Relaxed structures: Pa3As4

In Pa3As4, one As atom in 16 was replaced by P or Sb. All runs used one cell of 28 atoms, in which the atoms and the lattice relaxed.

Pa3As4 (I-43d), relaxed in PBEsol (our DFT code):
{"group": "I-43d", "cell": {"a": 8.458}, "sites": [["As", "16c", 0.0795, 0.4205, 0.5795], ["Pa", "12b", 0, 0.25, 0.875]]}

Pa3As4 (I-43d), relaxed in SG4 (VASP):
{"group": "I-43d", "cell": {"a": 8.434}, "sites": [["As", "16c", 0.0798, 0.4202, 0.5798], ["Pa", "12b", 0, 0.25, 0.875]]}

Pa3As4 (I-43d), relaxed in HSE06 (our DFT code):
{"group": "I-43d", "cell": {"a": 8.474}, "sites": [["As", "16c", 0.0794, 0.4206, 0.5794], ["Pa", "12b", 0, 0.25, 0.875]]}

P substituting for As in Pa3As4 (I-43d), 1 in 16, relaxed in PBEsol (our DFT code):
{"group": "R3", "cell": {"a": 11.947, "c": 14.597}, "sites": [["As", "3a", 0, 0, 0.4209], ["As", "3a", 0, 0, 0.6706], ["As", "3a", 0, 0, 0.9201], ["As", "9b", 0.051, 0.6051, 0.775], ["As", "9b", 0.052, 0.606, 0.2771], ["As", "9b", 0.0527, 0.4459, 0.0267], ["As", "9b", 0.0537, 0.4475, 0.5274], ["P", "3a", 0, 0, 0.17], ["Pa", "9b", 0.1663, 0.4584, 0.2085], ["Pa", "9b", 0.1665, 0.7086, 0.4585], ["Pa", "9b", 0.169, 0.4616, 0.7109], ["Pa", "9b", 0.1695, 0.707, 0.9555]]}

P substituting for As in Pa3As4 (I-43d), 1 in 16, relaxed in SG4 (VASP):
{"group": "R3", "cell": {"a": 11.914, "c": 14.555}, "sites": [["As", "3a", 0, 0, 0.4206], ["As", "3a", 0, 0, 0.6704], ["As", "3a", 0, 0, 0.9198], ["As", "9b", 0.0509, 0.6054, 0.7749], ["As", "9b", 0.0521, 0.6063, 0.2772], ["As", "9b", 0.0529, 0.4456, 0.0268], ["As", "9b", 0.054, 0.4474, 0.5276], ["P", "3a", 0, 0, 0.1694], ["Pa", "9b", 0.1663, 0.4584, 0.2086], ["Pa", "9b", 0.1666, 0.7087, 0.4585], ["Pa", "9b", 0.169, 0.4618, 0.711], ["Pa", "9b", 0.1697, 0.7068, 0.9553]]}

P substituting for As in Pa3As4 (I-43d), 1 in 16, relaxed in HSE06 (our DFT code):
{"group": "R3", "cell": {"a": 11.969, "c": 14.63}, "sites": [["As", "3a", 0, 0, 0.4212], ["As", "3a", 0, 0, 0.6707], ["As", "3a", 0, 0, 0.92], ["As", "9b", 0.051, 0.605, 0.7751], ["As", "9b", 0.0519, 0.6058, 0.277], ["As", "9b", 0.0525, 0.4461, 0.0267], ["As", "9b", 0.0537, 0.4475, 0.5271], ["P", "3a", 0, 0, 0.1702], ["Pa", "9b", 0.166, 0.4581, 0.2085], ["Pa", "9b", 0.1663, 0.7085, 0.4585], ["Pa", "9b", 0.1692, 0.4619, 0.711], ["Pa", "9b", 0.1698, 0.7072, 0.9554]]}

Sb substituting for As in Pa3As4 (I-43d), 1 in 16, relaxed in PBEsol (our DFT code):
{"group": "R3", "cell": {"a": 11.991, "c": 14.768}, "sites": [["As", "3a", 0, 0, 0.0794], ["As", "3a", 0, 0, 0.33], ["As", "3a", 0, 0, 0.5796], ["As", "9b", 0.1128, 0.3851, 0.8087], ["As", "9b", 0.1154, 0.7253, 0.5536], ["As", "9b", 0.1155, 0.7271, 0.058], ["As", "9b", 0.1157, 0.3868, 0.307], ["Pa", "9b", 0.041, 0.8335, 0.2086], ["Pa", "9b", 0.0424, 0.2088, 0.4587], ["Pa", "9b", 0.0433, 0.2141, 0.9632], ["Pa", "9b", 0.0446, 0.8282, 0.7029], ["Sb", "3a", 0, 0, 0.8289]]}

Sb substituting for As in Pa3As4 (I-43d), 1 in 16, relaxed in SG4 (VASP):
{"group": "R3", "cell": {"a": 11.957, "c": 14.725}, "sites": [["As", "3a", 0, 0, 0.0798], ["As", "3a", 0, 0, 0.3303], ["As", "3a", 0, 0, 0.58], ["As", "9b", 0.1124, 0.3852, 0.8087], ["As", "9b", 0.1154, 0.7266, 0.0579], ["As", "9b", 0.1154, 0.7248, 0.5533], ["As", "9b", 0.1156, 0.3869, 0.3069], ["Pa", "9b", 0.0409, 0.8334, 0.2086], ["Pa", "9b", 0.0424, 0.2088, 0.4588], ["Pa", "9b", 0.0434, 0.214, 0.9633], ["Pa", "9b", 0.0448, 0.8282, 0.7028], ["Sb", "3a", 0, 0, 0.8289]]}

Sb substituting for As in Pa3As4 (I-43d), 1 in 16, relaxed in HSE06 (our DFT code):
{"group": "R3", "cell": {"a": 12.017, "c": 14.79}, "sites": [["As", "3a", 0, 0, 0.079], ["As", "3a", 0, 0, 0.3298], ["As", "3a", 0, 0, 0.5796], ["As", "9b", 0.113, 0.3851, 0.8084], ["As", "9b", 0.1149, 0.7258, 0.5539], ["As", "9b", 0.1155, 0.3868, 0.307], ["As", "9b", 0.1156, 0.7273, 0.0579], ["Pa", "9b", 0.0413, 0.8339, 0.2085], ["Pa", "9b", 0.0424, 0.2085, 0.4586], ["Pa", "9b", 0.0434, 0.2142, 0.963], ["Pa", "9b", 0.0442, 0.828, 0.7034], ["Sb", "3a", 0, 0, 0.8291]]}
